Relaxed structures: Y2O3

Biaxial strain was applied to Y2O3 in the (0001) plane. Positive strain is tensile. The atoms and the rest of the lattice relaxed, so that the only stress is the imposed one.

Y2O3 (P-3m1), relaxed in mBEEF (VASP):
{"group": "P-3m1", "cell": {"a": 3.652, "c": 5.913}, "sites": [["O", "1a", 0, 0, 0], ["O", "2d", "1/3", "2/3", 0.6471], ["Y", "2d", "1/3", "2/3", 0.2502]]}

Y2O3 (P-3m1), +0.8% biaxial strain in the (0001) plane, relaxed in r2SCAN (our DFT code):
{"group": "P-3m1", "cell": {"a": 3.685, "c": 5.795}, "sites": [["O", "1a", 0, 0, 0], ["O", "2d", "1/3", "2/3", 0.6479], ["Y", "2d", "1/3", "2/3", 0.2494]]}

Y2O3 (P-3m1), +0.8% biaxial strain in the (0001) plane, relaxed in PBEsol (VASP):
{"group": "P-3m1", "cell": {"a": 3.666, "c": 5.731}, "sites": [["O", "1a", 0, 0, 0], ["O", "2d", "1/3", "2/3", 0.6479], ["Y", "2d", "1/3", "2/3", 0.2489]]}

Y2O3 (P-3m1), +0.8% biaxial strain in the (0001) plane, relaxed in mBEEF (VASP):
{"group": "P-3m1", "cell": {"a": 3.682, "c": 5.861}, "sites": [["O", "1a", 0, 0, 0], ["O", "2d", "1/3", "2/3", 0.6478], ["Y", "2d", "1/3", "2/3", 0.2506]]}

Y2O3 (P-3m1), +1.6% biaxial strain in the (0001) plane, relaxed in r2SCAN (our DFT code):
{"group": "P-3m1", "cell": {"a": 3.714, "c": 5.743}, "sites": [["O", "1a", 0, 0, 0], ["O", "2d", "1/3", "2/3", 0.6491], ["Y", "2d", "1/3", "2/3", 0.2494]]}

Y2O3 (P-3m1), +1.6% biaxial strain in the (0001) plane, relaxed in PBEsol (VASP):
{"group": "P-3m1", "cell": {"a": 3.695, "c": 5.679}, "sites": [["O", "1a", 0, 0, 0], ["O", "2d", "1/3", "2/3", 0.6493], ["Y", "2d", "1/3", "2/3", 0.2489]]}

Y2O3 (P-3m1), +1.6% biaxial strain in the (0001) plane, relaxed in mBEEF (VASP):
{"group": "P-3m1", "cell": {"a": 3.711, "c": 5.806}, "sites": [["O", "1a", 0, 0, 0], ["O", "2d", "1/3", "2/3", 0.6487], ["Y", "2d", "1/3", "2/3", 0.2508]]}

Y2O3 (P-3m1), +2.4% biaxial strain in the (0001) plane, relaxed in r2SCAN (our DFT code):
{"group": "P-3m1", "cell": {"a": 3.743, "c": 5.69}, "sites": [["O", "1a", 0, 0, 0], ["O", "2d", "1/3", "2/3", 0.6504], ["Y", "2d", "1/3", "2/3", 0.2494]]}

Y2O3 (P-3m1), +2.4% biaxial strain in the (0001) plane, relaxed in PBEsol (VASP):
{"group": "P-3m1", "cell": {"a": 3.724, "c": 5.625}, "sites": [["O", "1a", 0, 0, 0], ["O", "2d", "1/3", "2/3", 0.6509], ["Y", "2d", "1/3", "2/3", 0.2487]]}

Y2O3 (P-3m1), +2.4% biaxial strain in the (0001) plane, relaxed in mBEEF (VASP):
{"group": "P-3m1", "cell": {"a": 3.74, "c": 5.754}, "sites": [["O", "1a", 0, 0, 0], ["O", "2d", "1/3", "2/3", 0.6496], ["Y", "2d", "1/3", "2/3", 0.2509]]}

Y2O3 (P-3m1), +2.4% biaxial strain in the (0001) plane, other dimensions held, relaxed in r2SCAN (our DFT code):
{"group": "P-3m1", "cell": {"a": 3.743, "c": 5.847}, "sites": [["O", "1a", 0, 0, 0], ["O", "2d", "1/3", "2/3", 0.6478], ["Y", "2d", "1/3", "2/3", 0.2516]]}

Y2O3 (P-3m1), +2.4% biaxial strain in the (0001) plane, other dimensions held, relaxed in PBEsol (VASP):
{"group": "P-3m1", "cell": {"a": 3.724, "c": 5.783}, "sites": [["O", "1a", 0, 0, 0], ["O", "2d", "1/3", "2/3", 0.6479], ["Y", "2d", "1/3", "2/3", 0.2511]]}

Y2O3 (P-3m1), +2.4% biaxial strain in the (0001) plane, other dimensions held, relaxed in mBEEF (VASP):
{"group": "P-3m1", "cell": {"a": 3.74, "c": 5.911}, "sites": [["O", "1a", 0, 0, 0], ["O", "2d", "1/3", "2/3", 0.6476], ["Y", "2d", "1/3", "2/3", 0.2528]]}
